Relaxed structures: Pt2ZnGe2

The outermost plane of Pt on both faces of a (11-20) film of Pt2ZnGe2 was replaced by Ni, Pd or Ag. The film has 20 atoms in its cell. They relaxed, at the in-plane lattice that an earlier step gave it.

A (11-20) film of Pt2ZnGe2, about 9 Å thick (on the ordered crystal's own axes), relaxed in PBEsol:
20
Lattice="5.1655 0 0 0 7.4628 0 0 0 19.4629" pbc="T T F"
Ge 1.741 1.174 6.416
Zn 0 3.731 6.444
Ge 3.425 6.289 6.416
Pt 4.327 1.242 6.658
Pt 0.839 6.221 6.658
Ge 3.441 2.477 8.641
Ge 1.724 4.986 8.641
Zn 0 0 8.729
Pt 0.949 2.488 8.665
Pt 4.217 4.975 8.665
Zn 0 3.731 10.734
Pt 4.217 1.243 10.798
Ge 1.724 1.255 10.822
Pt 0.949 6.219 10.798
Ge 3.441 6.208 10.822
Pt 0.839 2.489 12.805
Pt 4.327 4.973 12.805
Zn 0 0 13.019
Ge 3.425 2.558 13.047
Ge 1.741 4.905 13.047

A (11-20) film of Pt2ZnGe2, about 9 Å thick (on the ordered crystal's own axes), with Ni for the outermost Pt, relaxed in PBEsol:
20
Lattice="5.1655 0 0 0 7.4628 0 0 0 19.632" pbc="T T F"
Zn 0 3.731 6.614
Ge 1.741 1.066 6.661
Ge 3.424 6.397 6.661
Ni 4.397 1.176 6.9
Ni 0.769 6.287 6.9
Ge 3.442 2.401 8.671
Pt 0.942 2.497 8.733
Pt 4.223 4.966 8.733
Ge 1.724 5.062 8.671
Zn 0 0 8.837
Zn 0 3.731 10.795
Pt 4.223 1.234 10.899
Pt 0.942 6.228 10.899
Ge 1.724 1.331 10.961
Ge 3.442 6.132 10.961
Ni 0.769 2.555 12.732
Ni 4.397 4.907 12.732
Zn 0 0 13.018
Ge 3.424 2.666 12.971
Ge 1.741 4.797 12.971

A (11-20) film of Pt2ZnGe2, about 9 Å thick (on the ordered crystal's own axes), with Pd for the outermost Pt, relaxed in PBEsol:
20
Lattice="5.1655 0 0 0 7.4628 0 0 0 19.632" pbc="T T F"
Ge 1.777 1.18 6.559
Zn 0 3.731 6.557
Ge 3.388 6.283 6.559
Pd 4.364 1.238 6.73
Pd 0.801 6.225 6.73
Ge 3.438 2.463 8.715
Ge 1.728 5 8.715
Zn 0 0 8.79
Pt 0.937 2.489 8.757
Pt 4.228 4.973 8.757
Zn 0 3.731 10.842
Pt 4.228 1.242 10.875
Ge 1.728 1.268 10.917
Pt 0.937 6.221 10.875
Ge 3.438 6.195 10.917
Pd 0.801 2.494 12.902
Pd 4.364 4.969 12.902
Zn 0 0 13.075
Ge 3.388 2.552 13.073
Ge 1.777 4.911 13.073

A (11-20) film of Pt2ZnGe2, about 9 Å thick (on the ordered crystal's own axes), with Ag for the outermost Pt, relaxed in PBEsol:
20
Lattice="5.1655 0 0 0 7.4628 0 0 0 19.632" pbc="T T F"
Ag 3.884 0.896 6.413
Ag 1.282 6.567 6.413
Ge 1.439 1.754 6.547
Zn 0 3.731 6.507
Ge 3.727 5.709 6.547
Zn 0 0 8.509
Ge 3.428 2.454 8.638
Ge 1.737 5.009 8.638
Pt 0.917 2.577 8.962
Pt 4.248 4.886 8.962
Pt 4.248 1.154 10.67
Pt 0.917 6.309 10.67
Ge 1.737 1.277 10.994
Ge 3.428 6.186 10.994
Zn 0 3.731 11.123
Zn 0 0 13.125
Ge 3.727 1.978 13.085
Ge 1.439 5.485 13.085
Ag 1.282 2.836 13.219
Ag 3.884 4.627 13.219
